Relaxed structures: FeCoF4

In FeCoF4, every Co atom was replaced by Mn, Ni or Sn. Each began in the structure of FeCoF4, and the atoms and the lattice relaxed within its symmetry.

FeCoF4 (Cmmm), spin-polarized, relaxed in PBE (Quantum ESPRESSO):
{"group": "Cmmm", "cell": {"a": 6.69, "b": 6.795, "c": 3.233}, "sites": [["Co", "2a", 0, 0, 0], ["F", "4h", 0.2011, 0, 0.5], ["F", "4i", 0, 0.3013, 0], ["Fe", "2c", 0, 0.5, 0.5]]}

FeMnF4 (Cmmm), spin-polarized, relaxed in PBE (Quantum ESPRESSO):
{"group": "Cmmm", "cell": {"a": 6.811, "b": 6.84, "c": 3.34}, "sites": [["F", "4h", 0.2025, 0, 0.5], ["F", "4i", 0, 0.3055, 0], ["Fe", "2c", 0, 0.5, 0.5], ["Mn", "2a", 0, 0, 0]]}

FeSnF4 (Cmmm), held on the lattice of FeCoF4, spin-polarized, relaxed in PBE (Quantum ESPRESSO):
{"group": "Cmmm", "cell": {"a": 6.691, "b": 6.794, "c": 3.232}, "sites": [["F", "4h", 0.2257, 0, 0.5], ["F", "4i", 0, 0.3221, 0], ["Fe", "2c", 0, 0.5, 0.5], ["Sn", "2a", 0, 0, 0]]}
